Relaxed structures: YSi2

In YSi2, one Si atom in 20 was replaced by Nb, Rh or Re. All runs used one cell of 30 atoms, in which the atoms and the lattice relaxed.

Nb substituting for Si in YSi2 (I41/amd), 1 in 20, relaxed in r2SCAN:
30
Lattice="-4.1457 -7.7872 -0.084 -8.2861 3.8911 0.022 2.0558 -5.9124 -7.3236" pbc="T T T"
Y -4.385 -11.739 -7.276
Y -0.007 -7.867 -7.331
Y -8.099 -7.82 -7.205
Si -2.082 -9.796 -6.31
Si -6.259 -9.82 -6.219
Si -6.222 -5.868 -6.205
Si -2.095 -5.902 -6.198
Si -6.221 -1.976 -6.099
Si -6.263 -7.851 -4.876
Si -2.014 -7.886 -4.92
Si -10.361 -7.807 -4.851
Si -2.092 -3.965 -4.774
Si -6.232 -3.938 -4.81
Y -4.152 -5.948 -4.048
Y -4.174 -9.733 -3.771
Y -8.295 -5.852 -3.671
Y -8.291 -1.93 -3.658
Y -4.132 -2.049 -3.619
Si -6.201 -7.811 -2.475
Si -10.4 -3.934 -2.488
Si -6.218 -3.882 -2.437
Si -2.071 -3.911 -2.389
Si -6.215 0.01 -2.417
Si -4.155 -4.622 -1.397
Nb -4.148 -7.247 -1.279
Si -8.298 -3.876 -1.33
Si -4.162 -0.104 -1.27
Si -8.276 0.071 -1.269
Y -6.257 -1.973 -0.039
Y -6.183 1.96 -0.009

Nb substituting for Si in YSi2 (I41/amd), 1 in 20, relaxed in PBEsol:
30
Lattice="-4.0684 -7.6817 -0.048 -8.1286 3.8369 0.0149 2.0237 -5.8017 -7.3339" pbc="T T T"
Y -0.018 -7.748 -7.346
Y -4.266 -11.547 -7.203
Y -7.963 -7.684 -7.163
Si -2.034 -9.644 -6.258
Si -6.136 -9.652 -6.202
Si -6.08 -5.778 -6.204
Si -2.056 -5.809 -6.196
Si -6.106 -1.935 -6.171
Si -1.978 -7.753 -4.881
Si -10.157 -7.704 -4.833
Si -6.131 -7.721 -4.845
Si -6.125 -3.857 -4.844
Si -2.051 -3.882 -4.797
Y -4.071 -5.822 -4.016
Y -4.082 -9.598 -3.741
Y -8.127 -5.774 -3.662
Y -8.134 -1.911 -3.68
Y -4.064 -1.997 -3.621
Si -10.192 -3.896 -2.463
Si -6.09 -3.848 -2.472
Si -6.086 -7.73 -2.447
Si -2.034 -3.864 -2.421
Si -6.109 0.001 -2.432
Nb -4.067 -7.075 -1.27
Si -4.075 -4.427 -1.333
Si -8.119 -3.824 -1.297
Si -8.129 0.047 -1.252
Si -4.091 -0.075 -1.248
Y -6.108 -1.969 -0.042
Y -6.078 1.934 -0.003

Nb substituting for Si in YSi2 (I41/amd), 1 in 20, relaxed in HSE06:
30
Lattice="-4.1563 -7.7413 -0.1206 -8.2991 3.8639 0.0336 2.0523 -5.9072 -7.3376" pbc="T T T"
Y -4.235 -7.851 -7.378
Y -4.406 -11.7 -7.333
Y -0.01 -7.838 -7.349
Y -8.117 -7.801 -7.246
Si -2.096 -9.754 -6.386
Si -6.282 -9.793 -6.27
Si -2.107 -5.881 -6.227
Si -6.246 -5.849 -6.228
Si -6.231 -1.992 -6.08
Si -2.014 -7.864 -4.955
Si -10.386 -7.768 -4.889
Si -6.3 -7.834 -4.906
Si -2.096 -3.969 -4.763
Si -6.244 -3.945 -4.782
Y -4.166 -5.956 -4.091
Y -4.195 -9.682 -3.807
Y -8.317 -5.826 -3.69
Y -8.301 -1.924 -3.656
Y -4.138 -2.058 -3.629
Si -6.216 -7.738 -2.507
Si -10.432 -3.899 -2.513
Si -6.219 -3.854 -2.417
Si -2.075 -3.89 -2.377
Si -6.224 0.014 -2.421
Si -4.159 -4.718 -1.457
Si -8.325 -3.856 -1.362
Nb -4.164 -7.272 -1.298
Si -4.169 -0.12 -1.286
Si -8.281 0.072 -1.272
Y -6.183 1.946 -0.013

Rh substituting for Si in YSi2 (I41/amd), 1 in 20, relaxed in r2SCAN:
30
Lattice="-4.0534 -8.1626 0 -8.1171 4.0864 0 2.0318 -6.1245 -6.9333" pbc="T T T"
Y -4.053 -8.163 -6.896
Y -0.008 -8.201 -6.931
Y -8.099 -8.124 -6.931
Si -6.1 -10.191 -5.793
Si -2.006 -6.134 -5.793
Si -6.085 -2.038 -5.809
Si -2.024 -10.245 -5.749
Si -6.082 -6.08 -5.749
Si -2.027 -4.081 -4.67
Si -10.14 -8.203 -4.604
Si -1.986 -8.181 -4.63
Si -6.121 -8.144 -4.63
Si -6.084 -4.035 -4.604
Y -4.061 -10.252 -3.484
Y -4.046 -6.073 -3.484
Y -8.129 -2.031 -3.459
Y -4.042 -2.045 -3.459
Y -8.112 -6.119 -3.448
Si -5.99 -8.157 -2.309
Si -10.234 -4.082 -2.309
Si -6.098 -4.078 -2.287
Si -2.027 -4.081 -2.318
Si -6.072 0.001 -2.287
Si -8.158 -4.065 -1.187
Si -4.012 -0.012 -1.187
Rh -4.053 -8.163 -1.14
Si -4.053 -4.095 -1.15
Si -8.118 0.019 -1.15
Y -6.1 -6.089 -0.008
Y -6.07 2.012 -0.008

Rh substituting for Si in YSi2 (I41/amd), 1 in 20, relaxed in PBEsol:
30
Lattice="-3.9708 -8.0221 0 -7.9443 4.0124 0 1.9867 -6.0172 -7.0148" pbc="T T T"
Y -0.017 -8.057 -6.997
Y -7.925 -7.987 -6.997
Y -3.971 -8.022 -6.977
Si -5.981 -10.014 -5.869
Si -1.96 -6.03 -5.869
Si -5.958 -2.005 -5.899
Si -1.987 -10.053 -5.82
Si -5.954 -5.991 -5.82
Si -9.925 -8.056 -4.668
Si -5.995 -8.011 -4.657
Si -1.947 -8.033 -4.657
Si -5.961 -3.976 -4.668
Si -1.985 -4.011 -4.72
Y -3.979 -10.066 -3.537
Y -7.943 -6.016 -3.486
Y -3.962 -5.979 -3.537
Y -7.952 -1.998 -3.503
Y -3.963 -2.012 -3.503
Si -1.985 -4.011 -2.369
Si -5.888 -8.023 -2.333
Si -9.998 -4.009 -2.333
Si -5.944 -4.01 -2.345
Si -5.971 0 -2.345
Si -7.958 -3.989 -1.187
Si -3.957 -0.021 -1.187
Rh -3.971 -8.022 -1.148
Si -3.957 -4.03 -1.141
Si -7.958 0.02 -1.141
Y -5.975 -5.982 -0.008
Y -5.94 1.973 -0.008

Rh substituting for Si in YSi2 (I41/amd), 1 in 20, relaxed in HSE06:
30
Lattice="-4.0481 -8.1613 0 -8.1099 4.0875 0 2.0309 -6.1244 -6.885" pbc="T T T"
Y -4.048 -8.161 -6.848
Si -6.094 -10.185 -5.752
Si -2.002 -6.138 -5.752
Si -6.079 -2.037 -5.769
Si -2.02 -10.257 -5.704
Si -6.076 -6.066 -5.704
Si -10.129 -8.213 -4.566
Si -1.977 -8.187 -4.607
Si -6.119 -8.136 -4.607
Si -2.024 -4.081 -4.645
Si -6.077 -4.022 -4.566
Y -4.057 -10.254 -3.463
Y -4.039 -6.069 -3.463
Y -8.103 -6.118 -3.424
Y -8.123 -2.03 -3.431
Y -4.035 -2.044 -3.431
Si -5.969 -8.154 -2.296
Si -10.237 -4.081 -2.296
Si -6.097 -4.079 -2.261
Si -2.024 -4.081 -2.302
Si -6.061 0.005 -2.261
Si -8.16 -4.066 -1.183
Si -3.998 -0.008 -1.183
Rh -4.048 -8.161 -1.131
Si -4.048 -4.095 -1.142
Si -8.11 0.021 -1.142
Y -6.095 -6.088 -0.005
Y -2.039 -2.078 -0.004
Y -10.119 -1.996 -0.004
Y -6.062 2.014 -0.005

Re substituting for Si in YSi2 (I41/amd), 1 in 20, relaxed in r2SCAN:
30
Lattice="-4.0895 -8.1874 0 -8.1816 4.095 0 2.0461 -6.1412 -6.9224" pbc="T T T"
Y -4.09 -8.187 -6.86
Si -6.146 -10.231 -5.796
Si -2.033 -6.144 -5.796
Si -6.136 -2.046 -5.752
Si -2.035 -10.278 -5.75
Si -6.144 -6.097 -5.75
Si -6.205 -8.168 -4.659
Si -1.974 -8.207 -4.659
Si -2.045 -4.094 -4.669
Si -10.236 -8.224 -4.557
Si -6.125 -4.056 -4.557
Y -4.109 -10.235 -3.451
Y -8.18 -6.14 -3.466
Y -4.07 -6.14 -3.451
Y -4.081 -2.053 -3.449
Y -8.19 -2.04 -3.449
Si -6.06 -8.167 -2.33
Si -10.301 -4.113 -2.33
Si -6.141 -4.104 -2.251
Si -2.045 -4.094 -2.324
Si -6.13 0.011 -2.251
Si -8.223 -4.089 -1.198
Si -4.048 -0.004 -1.198
Re -4.09 -8.187 -1.129
Si -4.07 -4.097 -1.149
Si -8.201 0.005 -1.149
Y -6.12 -6.142 -0.008
Y -10.239 -2.054 -0.028
Y -2.032 -2.038 -0.028
Y -6.151 2.05 -0.008

Re substituting for Si in YSi2 (I41/amd), 1 in 20, relaxed in PBEsol:
30
Lattice="-3.994 -8.027 0 -7.9836 4.0113 0 1.9948 -6.0192 -7.0315" pbc="T T T"
Y -3.994 -8.027 -6.975
Si -5.999 -10.034 -5.896
Si -1.989 -6.02 -5.896
Si -5.989 -2.008 -5.854
Si -1.998 -10.057 -5.846
Si -5.99 -5.997 -5.846
Si -6.052 -8.022 -4.698
Si -1.936 -8.032 -4.698
Si -1.997 -4.013 -4.73
Si -9.992 -8.044 -4.641
Si -5.979 -3.998 -4.641
Y -4.014 -10.038 -3.519
Y -7.986 -6.021 -3.513
Y -3.974 -6.016 -3.519
Y -7.993 -2.003 -3.51
Y -3.984 -2.013 -3.51
Si -5.941 -8.019 -2.363
Si -10.03 -4.024 -2.363
Si -1.997 -4.013 -2.384
Si -5.964 -4.026 -2.326
Si -6.013 0.01 -2.326
Si -7.992 -3.99 -1.2
Si -3.986 -0.025 -1.2
Re -3.994 -8.027 -1.128
Si -3.962 -4.031 -1.141
Si -8.015 0.015 -1.141
Y -5.986 -6.015 -0.023
Y -9.981 -2.013 -0.006
Y -1.996 -2.002 -0.006
Y -5.992 1.999 -0.023

Re substituting for Si in YSi2 (I41/amd), 1 in 20, relaxed in HSE06:
30
Lattice="-4.093 -8.1928 0 -8.199 4.1029 0 2.053 -6.1478 -6.8614" pbc="T T T"
Y -4.074 -12.301 -6.86
Y -4.112 -4.085 -6.86
Y -4.093 -8.193 -6.8
Si -2.029 -10.302 -5.7
Si -6.157 -10.227 -5.738
Si -2.029 -6.159 -5.738
Si -6.157 -6.084 -5.7
Si -6.146 -2.045 -5.703
Si -6.225 -8.158 -4.628
Si -1.961 -8.227 -4.628
Si -2.047 -4.096 -4.635
Si -10.25 -8.242 -4.509
Si -6.135 -4.041 -4.509
Y -4.114 -10.233 -3.426
Y -4.072 -6.153 -3.426
Y -8.193 -6.141 -3.44
Y -4.09 -2.051 -3.412
Y -8.202 -2.039 -3.412
Si -6.055 -8.165 -2.311
Si -10.33 -4.118 -2.311
Si -2.047 -4.096 -2.303
Si -6.162 -4.113 -2.215
Si -6.13 0.023 -2.215
Si -8.251 -4.099 -1.191
Si -4.041 0.009 -1.191
Re -4.093 -8.193 -1.123
Si -4.08 -4.103 -1.147
Si -8.212 0.013 -1.147
Y -10.257 -2.056 -0.038
Y -2.035 -2.034 -0.038
